Relaxed structures: Ge2SiN4

One point defect at a time was put into Ge2SiN4: N vacancy (site 3 of 4); Si-on-Ge antisite (site 1 of 2); Si-on-Ge antisite (site 2 of 2). The perfect cell has 28 atoms. Its lattice was held, and the atoms relaxed.

Ge2SiN4 (P21/m), relaxed in r2SCAN (VASP):
{"group": "P2_1/m", "cell": {"a": 7.877, "b": 3.02, "c": 7.901, "beta": 119.56}, "sites": [["Ge", "2e", 0.1673, 0.75, 0.7628], ["Ge", "2e", 0.4055, 0.25, 0.1775], ["N", "2e", 0.0172, 0.25, 0.6944], ["N", "2e", 0.2985, 0.25, 0.3403], ["N", "2e", 0.3287, 0.75, 0.0285], ["N", "2e", 0.3294, 0.75, 0.658], ["Si", "2e", 0.2343, 0.75, 0.409]]}

A neutral N vacancy (site 3 of 4) in Ge2SiN4 (P21/m), 28-atom cell, relaxed in r2SCAN (VASP):
27
Lattice="0 -6.0393 0 7.9407 0 0.0137 -3.9585 3.0196 6.8099" pbc="T T T"
N 2.527 -3.775 0.278
N 2.527 -0.755 0.296
Si 2.56 -5.28 1.193
Si 2.56 -2.27 1.193
Ge 5.661 -5.211 1.584
Ge 5.661 -2.339 1.584
N 6.525 -0.755 2.032
N 1.162 -2.271 2.219
N 1.162 0.761 2.219
N 3.925 -2.258 2.251
N 3.925 0.748 2.251
Ge 0.22 -3.775 2.738
Ge 0.271 -0.755 2.741
Ge 3.695 -2.265 4.068
Ge 3.695 0.755 4.068
N 0.047 -3.775 4.586
N 2.846 -3.775 4.648
N 0.059 -0.755 4.562
N 2.842 -0.755 4.638
N -2.531 -2.271 4.735
N -2.531 0.761 4.735
Ge -1.64 -0.755 5.241
Ge -1.65 2.265 5.278
Si 1.415 -0.755 5.621
Si 1.431 2.265 5.641
N 1.427 -2.255 6.535
N 1.427 0.745 6.535

A neutral N vacancy (site 3 of 4) in Ge2SiN4 (P21/m), 28-atom cell, relaxed in PBE (Quantum ESPRESSO):
27
Lattice="0 -6.0944 0 8.0092 0 0.0182 -3.9889 3.0472 6.8699" pbc="T T T"
N 2.548 -3.809 0.282
N 2.548 -0.762 0.3
Si 2.585 -5.328 1.203
Si 2.585 -2.29 1.203
Ge 5.713 -5.258 1.604
Ge 5.713 -2.36 1.604
N 6.586 -0.762 2.05
N 1.176 -2.292 2.237
N 1.176 0.768 2.237
N 3.957 -2.277 2.274
N 3.957 0.753 2.274
Ge 0.23 -3.809 2.766
Ge 0.276 -0.762 2.764
Ge 3.725 -2.286 4.109
Ge 3.725 0.762 4.109
N 0.052 -3.809 4.632
N 0.063 -0.762 4.603
N 2.873 -3.809 4.699
N 2.87 -0.762 4.69
N -2.548 -2.292 4.769
N -2.548 0.768 4.769
Ge -1.652 -0.762 5.286
Ge -1.663 2.285 5.324
Si 1.427 -0.762 5.675
Si 1.444 2.285 5.697
N 1.439 -2.275 6.595
N 1.439 0.752 6.595

A neutral Si-on-Ge antisite (site 1 of 2) in Ge2SiN4 (P21/m), 28-atom cell, relaxed in r2SCAN (VASP):
28
Lattice="0 -6.0393 0 7.9407 0 0.0137 -3.9585 3.0196 6.8099" pbc="T T T"
N 2.523 -3.775 0.291
N 2.497 -0.755 0.304
Si 2.529 -5.273 1.212
Si 2.529 -2.276 1.212
Ge 5.641 -5.277 1.564
Ge 5.641 -2.272 1.564
N 6.534 -0.755 2.045
N 6.596 -3.775 2.062
N 1.113 -2.332 2.238
N 3.924 -2.272 2.245
N 1.113 0.822 2.238
N 3.924 0.762 2.245
Si 0.264 -3.775 2.758
Ge 0.283 -0.755 2.763
Ge 3.71 -2.267 4.068
Ge 3.71 0.757 4.068
N 0.073 -3.775 4.5
N 2.855 -3.775 4.641
N 0.06 -0.755 4.581
N 2.838 -0.755 4.618
N -2.528 -2.266 4.755
N -2.528 0.756 4.755
Ge -1.642 -0.755 5.263
Ge -1.626 2.265 5.251
Si 1.427 -0.755 5.625
Si 1.422 2.265 5.606
N 1.434 -2.266 6.529
N 1.434 0.756 6.529

A neutral Si-on-Ge antisite (site 1 of 2) in Ge2SiN4 (P21/m), 28-atom cell, relaxed in PBE (Quantum ESPRESSO):
28
Lattice="0 -6.0944 0 8.0092 0 0.0182 -3.9889 3.0472 6.8699" pbc="T T T"
N 2.547 -3.809 0.297
N 2.52 -0.762 0.31
Si 2.555 -5.321 1.225
Si 2.555 -2.297 1.225
Ge 5.694 -5.325 1.58
Ge 5.694 -2.293 1.58
N 6.66 -3.809 2.081
N 6.595 -0.762 2.064
N 1.126 -2.354 2.257
N 3.959 -2.293 2.267
N 1.126 0.831 2.257
N 3.959 0.769 2.267
Si 0.271 -3.809 2.783
Ge 0.29 -0.762 2.788
Ge 3.74 -2.287 4.108
Ge 3.74 0.764 4.108
N 0.076 -3.809 4.539
N 0.062 -0.762 4.623
N 2.881 -3.809 4.689
N 2.862 -0.762 4.665
N -2.55 -2.286 4.799
N -2.55 0.763 4.799
Ge -1.657 -0.762 5.311
Ge -1.64 2.285 5.299
Si 1.438 -0.762 5.679
Si 1.433 2.285 5.658
N 1.448 -2.287 6.588
N 1.448 0.763 6.588

A neutral Si-on-Ge antisite (site 2 of 2) in Ge2SiN4 (P21/m), 28-atom cell, relaxed in r2SCAN (VASP):
28
Lattice="0 -6.0393 0 7.9407 0 0.0137 -3.9585 3.0196 6.8099" pbc="T T T"
N 2.515 -0.755 0.229
N 2.533 -3.775 0.284
Si 2.549 -5.288 1.184
Si 2.549 -2.261 1.184
Ge 5.625 -5.285 1.555
Ge 5.625 -2.264 1.555
N 6.528 -3.775 2.03
N 6.514 -0.755 2.073
N 1.145 -2.268 2.205
N 3.921 -2.256 2.245
N 3.921 0.746 2.245
N 1.145 0.758 2.205
Ge 0.264 -3.775 2.779
Ge 0.28 -0.755 2.751
Ge 3.727 -2.277 4.078
Ge 3.727 0.768 4.078
N -0.024 -3.775 4.613
N 2.805 -3.775 4.602
N 0.076 -0.755 4.57
N 2.883 -0.755 4.652
N -2.5 -2.334 4.793
N -2.5 0.824 4.793
Ge -1.635 -0.755 5.253
Si -1.642 2.265 5.281
Si 1.445 -0.755 5.624
Si 1.395 2.265 5.619
N 1.44 -2.267 6.526
N 1.44 0.757 6.526

A neutral Si-on-Ge antisite (site 2 of 2) in Ge2SiN4 (P21/m), 28-atom cell, relaxed in PBE (Quantum ESPRESSO):
28
Lattice="0 -6.0944 0 8.0092 0 0.0182 -3.9889 3.0472 6.8699" pbc="T T T"
N 2.537 -0.762 0.232
N 2.557 -3.809 0.289
Si 2.576 -5.336 1.195
Si 2.576 -2.282 1.195
Ge 5.677 -5.333 1.571
Ge 5.677 -2.285 1.571
N 6.589 -3.809 2.048
N 6.573 -0.762 2.095
N 1.158 -2.289 2.221
N 1.158 0.765 2.221
N 3.956 -2.276 2.267
N 3.956 0.753 2.267
Ge 0.271 -3.809 2.804
Ge 0.288 -0.762 2.774
Ge 3.759 -2.298 4.119
Ge 3.759 0.775 4.119
N 2.829 -3.809 4.648
N 0.08 -0.762 4.611
N -0.024 -3.809 4.655
N 2.909 -0.762 4.701
N -2.52 -2.357 4.839
N -2.52 0.833 4.839
Ge -1.647 -0.762 5.301
Si -1.655 2.285 5.33
Si 1.456 -0.762 5.676
Si 1.405 2.285 5.672
N 1.453 -2.288 6.585
N 1.453 0.764 6.585
